Relaxed structures: PbSrBiSbO6

In PbSrBiSbO6, every Bi atom was replaced by As or In. Each began in the structure of PbSrBiSbO6, and the atoms and the lattice relaxed within its symmetry.

PbSrAsSbO6 (F-43m), unstable to distortion according to a learned potential, relaxed in PBEsol (VASP):
{"group": "F-43m", "cell": {"a": 8.106}, "sites": [["As", "4c", 0.25, 0.25, 0.25], ["O", "24g", 0.019, 0.25, 0.25], ["Pb", "4a", 0, 0, 0], ["Sb", "4d", 0.25, 0.25, 0.75], ["Sr", "4b", 0, 0, 0.5]]}

PbSrAsSbO6 (F-43m), unstable to distortion according to a learned potential, relaxed in r2SCAN (VASP):
{"group": "F-43m", "cell": {"a": 8.111}, "sites": [["As", "4c", 0.25, 0.25, 0.25], ["O", "24g", 0.0205, 0.25, 0.25], ["Pb", "4a", 0, 0, 0], ["Sb", "4d", 0.25, 0.25, 0.75], ["Sr", "4b", 0, 0, 0.5]]}

PbSrInSbO6 (F-43m), unstable to distortion according to a learned potential, relaxed in PBEsol (VASP):
{"group": "F-43m", "cell": {"a": 8.163}, "sites": [["In", "4c", 0.25, 0.25, 0.25], ["O", "24g", 0.0083, 0.25, 0.75], ["Pb", "4a", 0, 0, 0], ["Sb", "4d", 0.25, 0.25, 0.75], ["Sr", "4b", 0, 0, 0.5]]}

PbSrInSbO6 (F-43m), unstable to distortion according to a learned potential, relaxed in r2SCAN (VASP):
{"group": "F-43m", "cell": {"a": 8.171}, "sites": [["In", "4c", 0.25, 0.25, 0.25], ["O", "24g", 0.0092, 0.25, 0.75], ["Pb", "4a", 0, 0, 0], ["Sb", "4d", 0.25, 0.25, 0.75], ["Sr", "4b", 0, 0, 0.5]]}

PbSrInSbO6 (F-43m), held on the lattice of PbSrBiSbO6, relaxed in HSE06 (VASP):
{"group": "F-43m", "cell": {"a": 8.472}, "sites": [["In", "4c", 0.25, 0.25, 0.25], ["O", "24g", 0.0115, 0.25, 0.75], ["Pb", "4a", 0, 0, 0], ["Sb", "4d", 0.25, 0.25, 0.75], ["Sr", "4b", 0, 0, 0.5]]}

PbSrInSbO6 (F-43m), held on the lattice of PbSrBiSbO6, relaxed in PBEsol (VASP):
{"group": "F-43m", "cell": {"a": 8.469}, "sites": [["In", "4c", 0.25, 0.25, 0.25], ["O", "24g", 0.0102, 0.25, 0.75], ["Pb", "4a", 0, 0, 0], ["Sb", "4d", 0.25, 0.25, 0.75], ["Sr", "4b", 0, 0, 0.5]]}

PbSrInSbO6 (F-43m), held on the lattice of PbSrBiSbO6, relaxed in r2SCAN (VASP):
{"group": "F-43m", "cell": {"a": 8.481}, "sites": [["In", "4c", 0.25, 0.25, 0.25], ["O", "24g", 0.0112, 0.25, 0.75], ["Pb", "4a", 0, 0, 0], ["Sb", "4d", 0.25, 0.25, 0.75], ["Sr", "4b", 0, 0, 0.5]]}
